Monoclinic InGaAl6P6As2 from first principles

This crystal was built from GaAl3P3As (R3m; itself made from AlP by substitution) by replacing 50% of the Ga by In in an ordered pattern.

How was it computed?
PBEsol: plane-wave DFT (VASP), gave the structure
HSE06@PBE: hybrid DFT (GPAW), at the PBEsol geometry
PET-MAD-S 1.6: machine-learned potential, relaxed for itself

Computing times, on virtual CPUs of a shared server
Method | k-points | One run
PBEsol (VASP) | 7×4×7 | not given
r2SCAN (GPAW) | 7×4×7 | 55 min on 8 CPUs
HSE06@PBE (GPAW) | 4×2×4 | 25 min on 4 CPUs
PET-MAD-S 1.6 | n/a | under 1 s on 1 CPU
One run is the wall time to compute the 16-atom cell from scratch, at fixed geometry with those k-points, plus any analysis of its bands, orbitals and charges, which differs between methods.

The formation energy's elemental references include orthorhombic P.

Where are the atoms?
The crystal is monoclinic (Cm). Its primitive cell in extended XYZ format, in Å:
16
Lattice="0 -1.9679 -3.4086 -0.0025 5.9104 -3.4123 12.8519 -0.0051 2.2753" pbc="T T T"
Al 0.117 -0.003 0.002
Al 0.028 1.975 -3.413
Al 9.628 -0.026 0.015
Al 9.578 1.986 -3.419
Al 3.215 3.921 -4.536
Al 3.167 1.991 -1.15
P 8.94 -0.005 -2.27
P 8.78 3.937 -2.273
P 5.582 3.849 -4.495
P 5.52 2.062 -1.191
P 2.492 -0.002 0.001
P 2.394 1.976 -3.413
In 6.411 -0.006 -2.269
Ga 6.401 3.938 -2.274
As 12.085 -0.022 0.012
As 12.035 1.987 -3.42

What does the calculation predict?
Property | PBEsol | HSE06@PBE | PET-MAD-S 1.6
Band gap (eV) | 1.29 | 2.09 | n/a
Formation energy (eV/atom) | −0.460 | n/a | −0.623
Volume per atom (Å³) | 21.58 | n/a | 21.67
Bulk modulus (GPa) | n/a | n/a | 74

In PBEsol the gap is indirect; the valence edge is mainly P p and As p; the conduction edge is mainly Al p and P s.

What is known of its stability?
At 0 K, PET-MAD-S 1.6 finds no imaginary vibration in a supercell of 64 atoms.